Tetragonal Dy4SnSiS2 from first principles

Dy4SnSiS2 was derived from Y2SiS (I41/amd) by replacing 50% of the Si by Sn in an ordered pattern, then replacing Y by Dy.

How was it computed?
The DFT code relaxed the cell in PBEsol, with the DFT code's soft PAW datasets, plane waves to 420 eV, Gaussian smearing of 0.1 eV. A copy was also relaxed with the hybrid HSE06 and the machine-learned potential SevenNet-0.

Computing times, on virtual CPUs of a shared AMD EPYC server
Method | k-points | One run
PBEsol | 9×9×9 | 2.4 min on 12 CPUs
HSE06 | 7×7×7 | 17 min on 16 CPUs
SevenNet-0 | n/a | under 1 s on 1 CPU
One run is the wall time to compute the 8-atom cell from scratch, at fixed geometry with those k-points, plus any analysis of its bands, orbitals and charges, which differs between methods.

The formation energy's elemental references include the S8 molecule. PBEsol: Without U the 4f levels lie too near the Fermi level. HSE06: An open 4f shell can settle in one of several states, which need not be the lowest. HSE06 tends to make a metal's bands too wide and its moments too large, so a GGA is often nearer to measurement. The spins were started parallel, and another order may lie lower. A review of the runs doubts the volume per atom from HSE06, as the cell may not be fully relaxed.

Where are the atoms?
The crystal is tetragonal (I-4m2). Its primitive cell in fractional coordinates:
a, b, c = 7.017, 7.017, 7.017 Å; α, β, γ = 131.47°, 131.47°, 71.07°
Sn 0.25 0.75 0.5
Si 0.5 0.5 0
S 0 0 0
S 0.75 0.25 0.5
Dy 0.7558 0.7558 0
Dy 0.9863 0.4863 0.5
Dy 0.5137 0.0137 0.5
Dy 0.2442 0.2442 0

What does the calculation predict?
Property | PBEsol | HSE06 | SevenNet-0
Formation energy (eV/atom) | −1.360 | n/a | −1.359
Spin moment per atom (μB) | 2.39 | 2.50 | n/a
Volume per atom (Å³) | 23.74 | 24.64 | 24.28
Bulk modulus (GPa) | n/a | n/a | 77

It has no band gap in PBEsol, and the states at the Fermi level are mainly Dy f. It has none in HSE06 either. r2SCAN in a DFT program has no result, as it didn't converge within the allowed steps.

What is known of its stability?
At 0 K, SevenNet-0 finds no imaginary vibration in a supercell of 64 atoms.